Ca3Zn2Si4 (C2/m)

The starting structure is a calculated one from the Open Quantum Materials Database.

Our DFT code relaxed the cell in r2SCAN, with our DFT code's soft PAW datasets, plane waves to 500 eV, Gaussian smearing of 0.1 eV. That geometry also served for the hybrid HISS (our DFT code). A copy was also relaxed with PBEsol (our DFT code) and the machine-learned potential PET-OMat-S.

Computing times, on virtual CPUs of a shared AMD EPYC server
Method | k-points | One run
r2SCAN (our DFT code) | 8×8×4 | 70 s on 1 CPU
r2SCAN (VASP) | 8×8×4 | not given
PBEsol (our DFT code) | 8×8×4 | 41 s on 1 CPU
r2SCAN+D4 (our DFT code) | 8×8×4 | 48 s on 1 CPU
OFR2 (VASP) | 8×8×4 | not given
HSE06 (our DFT code) | 8×8×4 | 66 s on 6 CPUs
HISS (our DFT code) | 8×8×4 | 67 s on 6 CPUs
PET-OMat-S | n/a | under 1 s on 1 CPU
One run is the wall time to compute the 9-atom cell from scratch, at fixed geometry with those k-points, plus any analysis of its bands, orbitals and charges, which differs between methods.

HISS tends to make a metal's bands too wide and its moments too large, so a GGA is often nearer to measurement. HISS is a doubly range-separated hybrid on PBE, with exact exchange only at middle range. The density of states is a broadened average over interpolated bands, and can be 20% or more from the value at the Fermi level itself.

The crystal is monoclinic (C2/m). Its primitive cell in fractional coordinates:
a, b, c = 5.956, 5.956, 8.244 Å; α, β, γ = 97.19°, 97.19°, 40.48°
Si 0.0584 0.0584 0.3905
Si 0.9416 0.9416 0.6095
Si 0.2822 0.2822 0.9463
Si 0.7178 0.7178 0.0537
Ca 0 0 0
Ca 0.3377 0.3377 0.3306
Ca 0.6623 0.6623 0.6694
Zn 0.387 0.387 0.7165
Zn 0.613 0.613 0.2835

Formation energy (eV/atom): r2SCAN gives −0.513, PBEsol gives −0.482, PET-OMat-S gives −0.436
Volume per atom (Å³): r2SCAN gives 20.90, PBEsol gives 20.31, PET-OMat-S gives 21.26
Bulk modulus (GPa): PBEsol gives 64, PET-OMat-S gives 57
Density of states at E_F (states/eV per atom): r2SCAN gives 0.26, PBEsol gives 0.31, HISS gives 0.19
Shear modulus (GPa): PBEsol gives 45, PET-OMat-S gives 42
Debye temperature from elasticity (K): PBEsol gives 447, PET-OMat-S gives 431
Highest phonon at Γ (cm⁻¹): PBEsol gives 424, PET-OMat-S gives 410

It has no band gap in r2SCAN, and the states at the Fermi level are mainly Si p and Ca d. It has none in HSE06 or HISS either.

At 0 K, PBEsol finds no imaginary vibration at the zone centre.